Relaxed structures: CdZnS2

A uniaxial stress strained CdZnS2 along [0001]. Positive strain is tensile. Indices refer to the conventional cell of the ordered crystal (P3m1). The atoms and the rest of the lattice relaxed, so that the only stress is the imposed one.

CdZnS2 (P3m1), relaxed in AM05 (SIESTA):
{"group": "P3m1", "cell": {"a": 3.977, "c": 6.562}, "sites": [["Cd", "1b", "1/3", "2/3", 0.5076], ["S", "1a", 0, 0, 0.3584], ["S", "1b", "1/3", "2/3", 0.8932], ["Zn", "1a", 0, 0, 0.0014]]}

CdZnS2 (P3m1), -1% uniaxial strain along [0001], relaxed in PBEsol (VASP):
{"group": "P3m1", "cell": {"a": 3.95, "c": 6.466}, "sites": [["Cd", "1b", "1/3", "2/3", 0.508], ["S", "1a", 0, 0, 0.3571], ["S", "1b", "1/3", "2/3", 0.8955], ["Zn", "1a", 0, 0, 0.0001]]}

CdZnS2 (P3m1), -1% uniaxial strain along [0001], relaxed in AM05 (SIESTA):
{"group": "P3m1", "cell": {"a": 3.989, "c": 6.496}, "sites": [["Cd", "1b", "1/3", "2/3", 0.5062], ["S", "1a", 0, 0, 0.3597], ["S", "1b", "1/3", "2/3", 0.8945], ["Zn", "1a", 0, 0, 0.0002]]}

CdZnS2 (P3m1), +1% uniaxial strain along [0001], relaxed in PBEsol (VASP):
{"group": "P3m1", "cell": {"a": 3.926, "c": 6.597}, "sites": [["Cd", "1b", "1/3", "2/3", 0.5106], ["S", "1a", 0, 0, 0.3545], ["S", "1b", "1/3", "2/3", 0.8929], ["Zn", "1a", 0, 0, 0.0026]]}

CdZnS2 (P3m1), +1% uniaxial strain along [0001], relaxed in AM05 (SIESTA):
{"group": "P3m1", "cell": {"a": 3.965, "c": 6.627}, "sites": [["Cd", "1b", "1/3", "2/3", 0.5088], ["S", "1a", 0, 0, 0.3573], ["S", "1b", "1/3", "2/3", 0.892], ["Zn", "1a", 0, 0, 0.0026]]}

CdZnS2 (P3m1), +2% uniaxial strain along [0001], relaxed in PBEsol (VASP):
{"group": "P3m1", "cell": {"a": 3.914, "c": 6.662}, "sites": [["Cd", "1b", "1/3", "2/3", 0.5118], ["S", "1a", 0, 0, 0.3534], ["S", "1b", "1/3", "2/3", 0.8918], ["Zn", "1a", 0, 0, 0.0037]]}

CdZnS2 (P3m1), +2% uniaxial strain along [0001], relaxed in AM05 (SIESTA):
{"group": "P3m1", "cell": {"a": 3.954, "c": 6.693}, "sites": [["Cd", "1b", "1/3", "2/3", 0.5098], ["S", "1a", 0, 0, 0.3562], ["S", "1b", "1/3", "2/3", 0.8909], ["Zn", "1a", 0, 0, 0.0037]]}

CdZnS2 (P3m1), +2% uniaxial strain along [0001], other dimensions held, relaxed in PBEsol (VASP):
{"group": "P3m1", "cell": {"a": 3.938, "c": 6.662}, "sites": [["Cd", "1b", "1/3", "2/3", 0.5107], ["S", "1a", 0, 0, 0.3543], ["S", "1b", "1/3", "2/3", 0.8922], ["Zn", "1a", 0, 0, 0.0035]]}

CdZnS2 (P3m1), +2% uniaxial strain along [0001], other dimensions held, relaxed in AM05 (SIESTA):
{"group": "P3m1", "cell": {"a": 3.977, "c": 6.693}, "sites": [["Cd", "1b", "1/3", "2/3", 0.5089], ["S", "1a", 0, 0, 0.357], ["S", "1b", "1/3", "2/3", 0.8912], ["Zn", "1a", 0, 0, 0.0035]]}
